Relaxed structures: W2SO5

Biaxial strain was applied to W2SO5 in the (110) plane. Positive strain is tensile. The atoms and the rest of the lattice relaxed, so that the only stress is the imposed one.

W2SO5 (P4mm), relaxed in r2SCAN+rVV10 (doubtful: it relaxed to a cell whose proportions differ from the given one's by over 8%):
{"group": "P4mm", "cell": {"a": 5.181, "c": 5.194}, "sites": [["O", "1a", 0, 0, 0.573], ["O", "4d", 0.2497, 0.2497, 0.9911], ["S", "1b", 0.5, 0.5, 0.4847], ["W", "1a", 0, 0, 0.9002], ["W", "1b", 0.5, 0.5, 0.0779]]}

W2SO5 (P4mm), relaxed in PBE0:
{"group": "P4mm", "cell": {"a": 5.164, "c": 5.733}, "sites": [["O", "1a", 0, 0, 0.6149], ["O", "4d", 0.2505, 0.2505, 0.99], ["S", "1b", 0.5, 0.5, 0.4416], ["W", "1a", 0, 0, 0.9084], ["W", "1b", 0.5, 0.5, 0.0749]]}

W2SO5 (P4mm), +0.5% biaxial strain in the (110) plane, relaxed in HSE06 (doubtful: two programs disagree under PBEsol):
{"group": "Cmm2", "cell": {"a": 7.307, "b": 7.34, "c": 5.776}, "sites": [["O", "2b", 0, 0.5, 0.381], ["O", "4d", 0.2495, 0, 0.0099], ["O", "4e", 0, 0.2494, 0.0099], ["S", "2a", 0, 0, 0.5627], ["W", "2a", 0, 0, 0.9268], ["W", "2b", 0, 0.5, 0.0898]]}

W2SO5 (P4mm), +0.5% biaxial strain in the (110) plane, relaxed in PBEsol (doubtful: it relaxed to a cell whose proportions differ from the given one's by over 8%):
{"group": "Cmm2", "cell": {"a": 7.353, "b": 7.388, "c": 5.294}, "sites": [["O", "2b", 0, 0.5, 0.4162], ["O", "4d", 0.2499, 0.5, 0.0092], ["O", "4e", 0, 0.25, 0.0095], ["S", "2a", 0, 0, 0.5257], ["W", "2a", 0, 0, 0.9261], ["W", "2b", 0, 0.5, 0.0946]]}

W2SO5 (P4mm), +0.5% biaxial strain in the (110) plane, relaxed in r2SCAN (doubtful: two programs disagree under PBEsol):
{"group": "Cmm2", "cell": {"a": 7.336, "b": 7.37, "c": 5.39}, "sites": [["O", "2b", 0, 0.5, 0.4099], ["O", "4d", 0.2499, 0, 0.0097], ["O", "4e", 0, 0.2499, 0.0097], ["S", "2a", 0, 0, 0.5319], ["W", "2a", 0, 0, 0.9242], ["W", "2b", 0, 0.5, 0.0953]]}

W2SO5 (P4mm), +0.5% biaxial strain in the (110) plane, relaxed in r2SCAN+rVV10 (doubtful: it relaxed to a cell whose proportions differ from the given one's by over 8%):
{"group": "Cmm2", "cell": {"a": 7.328, "b": 7.363, "c": 5.221}, "sites": [["O", "2b", 0, 0.5, 0.4235], ["O", "4d", 0.2498, 0.5, 0.009], ["O", "4e", 0, 0.2502, 0.0093], ["S", "2a", 0, 0, 0.5184], ["W", "2a", 0, 0, 0.9233], ["W", "2b", 0, 0.5, 0.0981]]}

W2SO5 (P4mm), +0.5% biaxial strain in the (110) plane, relaxed in PBE0:
{"group": "Cmm2", "cell": {"a": 7.307, "b": 7.34, "c": 5.771}, "sites": [["O", "2b", 0, 0.5, 0.3813], ["O", "4d", 0.2494, 0, 0.0101], ["O", "4e", 0, 0.2495, 0.0098], ["S", "2a", 0, 0, 0.5623], ["W", "2a", 0, 0, 0.9266], ["W", "2b", 0, 0.5, 0.0899]]}

W2SO5 (P4mm), +1% biaxial strain in the (110) plane, relaxed in HSE06 (doubtful: two programs disagree under PBEsol):
{"group": "Cmm2", "cell": {"a": 7.31, "b": 7.376, "c": 5.805}, "sites": [["O", "2b", 0, 0.5, 0.3778], ["O", "4d", 0.2494, 0, 0.0101], ["O", "4e", 0, 0.2495, 0.0098], ["S", "2a", 0, 0, 0.566], ["W", "2a", 0, 0, 0.9282], ["W", "2b", 0, 0.5, 0.0882]]}

W2SO5 (P4mm), +1% biaxial strain in the (110) plane, relaxed in PBEsol (doubtful: it relaxed to a cell whose proportions differ from the given one's by over 8%):
{"group": "Cmm2", "cell": {"a": 7.355, "b": 7.424, "c": 5.32}, "sites": [["O", "2b", 0, 0.5, 0.4128], ["O", "4d", 0.25, 0.5, 0.0093], ["O", "4e", 0, 0.25, 0.0096], ["S", "2a", 0, 0, 0.529], ["W", "2a", 0, 0, 0.9273], ["W", "2b", 0, 0.5, 0.093]]}

W2SO5 (P4mm), +1% biaxial strain in the (110) plane, relaxed in r2SCAN (doubtful: two programs disagree under PBEsol):
{"group": "Cmm2", "cell": {"a": 7.338, "b": 7.407, "c": 5.417}, "sites": [["O", "2b", 0, 0.5, 0.4066], ["O", "4d", 0.2498, 0, 0.0098], ["O", "4e", 0, 0.2498, 0.0098], ["S", "2a", 0, 0, 0.535], ["W", "2a", 0, 0, 0.9254], ["W", "2b", 0, 0.5, 0.0937]]}

W2SO5 (P4mm), +1% biaxial strain in the (110) plane, relaxed in r2SCAN+rVV10 (doubtful: it relaxed to a cell whose proportions differ from the given one's by over 8%):
{"group": "Cmm2", "cell": {"a": 7.329, "b": 7.4, "c": 5.247}, "sites": [["O", "2b", 0, 0.5, 0.4202], ["O", "4d", 0.2499, 0.5, 0.0091], ["O", "4e", 0, 0.2501, 0.0096], ["S", "2a", 0, 0, 0.5215], ["W", "2a", 0, 0, 0.9245], ["W", "2b", 0, 0.5, 0.0966]]}

W2SO5 (P4mm), +1% biaxial strain in the (110) plane, relaxed in PBE0:
{"group": "Cmm2", "cell": {"a": 7.311, "b": 7.377, "c": 5.799}, "sites": [["O", "2b", 0, 0.5, 0.3782], ["O", "4d", 0.2493, 0, 0.0103], ["O", "4e", 0, 0.2496, 0.0096], ["S", "2a", 0, 0, 0.5656], ["W", "2a", 0, 0, 0.928], ["W", "2b", 0, 0.5, 0.0884]]}

W2SO5 (P4mm), +1.5% biaxial strain in the (110) plane, relaxed in HSE06 (doubtful: two programs disagree under PBEsol):
{"group": "Cmm2", "cell": {"a": 7.314, "b": 7.413, "c": 5.833}, "sites": [["O", "2b", 0, 0.5, 0.3748], ["O", "4d", 0.2494, 0, 0.0101], ["O", "4e", 0, 0.2494, 0.0097], ["S", "2a", 0, 0, 0.5692], ["W", "2a", 0, 0, 0.9296], ["W", "2b", 0, 0.5, 0.0867]]}

W2SO5 (P4mm), +1.5% biaxial strain in the (110) plane, relaxed in PBEsol (doubtful: it relaxed to a cell whose proportions differ from the given one's by over 8%):
{"group": "Cmm2", "cell": {"a": 7.357, "b": 7.461, "c": 5.346}, "sites": [["O", "2b", 0, 0.5, 0.4096], ["O", "4d", 0.25, 0, 0.0094], ["O", "4e", 0, 0.25, 0.0097], ["S", "2a", 0, 0, 0.5321], ["W", "2a", 0, 0, 0.9286], ["W", "2b", 0, 0.5, 0.0915]]}

W2SO5 (P4mm), +1.5% biaxial strain in the (110) plane, relaxed in r2SCAN (doubtful: two programs disagree under PBEsol):
{"group": "Cmm2", "cell": {"a": 7.34, "b": 7.444, "c": 5.443}, "sites": [["O", "2b", 0, 0.5, 0.4034], ["O", "4d", 0.2497, 0, 0.01], ["O", "4e", 0, 0.2498, 0.0098], ["S", "2a", 0, 0, 0.5382], ["W", "2a", 0, 0, 0.9266], ["W", "2b", 0, 0.5, 0.0922]]}

W2SO5 (P4mm), +1.5% biaxial strain in the (110) plane, relaxed in r2SCAN+rVV10 (doubtful: it relaxed to a cell whose proportions differ from the given one's by over 8%):
{"group": "Cmm2", "cell": {"a": 7.331, "b": 7.436, "c": 5.273}, "sites": [["O", "2b", 0, 0.5, 0.4169], ["O", "4d", 0.25, 0.5, 0.0092], ["O", "4e", 0, 0.2501, 0.0097], ["S", "2a", 0, 0, 0.5245], ["W", "2a", 0, 0, 0.9256], ["W", "2b", 0, 0.5, 0.0951]]}

W2SO5 (P4mm), +1.5% biaxial strain in the (110) plane, relaxed in PBE0:
{"group": "Cmm2", "cell": {"a": 7.314, "b": 7.413, "c": 5.828}, "sites": [["O", "2b", 0, 0.5, 0.3752], ["O", "4d", 0.2492, 0, 0.0105], ["O", "4e", 0, 0.2497, 0.0095], ["S", "2a", 0, 0, 0.5688], ["W", "2a", 0, 0, 0.9293], ["W", "2b", 0, 0.5, 0.0869]]}

W2SO5 (P4mm), +1.5% biaxial strain in the (110) plane, other dimensions held, relaxed in HSE06 (doubtful: two programs disagree under PBEsol):
{"group": "Cmm2", "cell": {"a": 7.303, "b": 7.413, "c": 5.833}, "sites": [["O", "2b", 0, 0.5, 0.3752], ["O", "4d", 0.2491, 0, 0.0106], ["O", "4e", 0, 0.2498, 0.0093], ["S", "2a", 0, 0, 0.5688], ["W", "2a", 0, 0, 0.9292], ["W", "2b", 0, 0.5, 0.087]]}

W2SO5 (P4mm), +1.5% biaxial strain in the (110) plane, other dimensions held, relaxed in PBEsol (doubtful: it relaxed to a cell whose proportions differ from the given one's by over 8%):
{"group": "Cmm2", "cell": {"a": 7.351, "b": 7.461, "c": 5.346}, "sites": [["O", "2b", 0, 0.5, 0.4098], ["O", "4d", 0.2499, 0, 0.0094], ["O", "4e", 0, 0.25, 0.0097], ["S", "2a", 0, 0, 0.5319], ["W", "2a", 0, 0, 0.9283], ["W", "2b", 0, 0.5, 0.0917]]}

W2SO5 (P4mm), +1.5% biaxial strain in the (110) plane, other dimensions held, relaxed in r2SCAN (doubtful: two programs disagree under PBEsol):
{"group": "Cmm2", "cell": {"a": 7.334, "b": 7.444, "c": 5.443}, "sites": [["O", "2b", 0, 0.5, 0.4036], ["O", "4d", 0.2496, 0, 0.01], ["O", "4e", 0, 0.2499, 0.0098], ["S", "2a", 0, 0, 0.5379], ["W", "2a", 0, 0, 0.9264], ["W", "2b", 0, 0.5, 0.0924]]}

W2SO5 (P4mm), +1.5% biaxial strain in the (110) plane, other dimensions held, relaxed in r2SCAN+rVV10 (doubtful: it relaxed to a cell whose proportions differ from the given one's by over 8%):
{"group": "Cmm2", "cell": {"a": 7.326, "b": 7.436, "c": 5.273}, "sites": [["O", "2b", 0, 0.5, 0.4171], ["O", "4d", 0.2499, 0.5, 0.0092], ["O", "4e", 0, 0.2501, 0.0098], ["S", "2a", 0, 0, 0.5244], ["W", "2a", 0, 0, 0.9255], ["W", "2b", 0, 0.5, 0.0952]]}

W2SO5 (P4mm), +1.5% biaxial strain in the (110) plane, other dimensions held, relaxed in PBE0:
{"group": "Cmm2", "cell": {"a": 7.304, "b": 7.413, "c": 5.828}, "sites": [["O", "2b", 0, 0.5, 0.3755], ["O", "4d", 0.2491, 0, 0.0107], ["O", "4e", 0, 0.2498, 0.0092], ["S", "2a", 0, 0, 0.5684], ["W", "2a", 0, 0, 0.929], ["W", "2b", 0, 0.5, 0.0872]]}
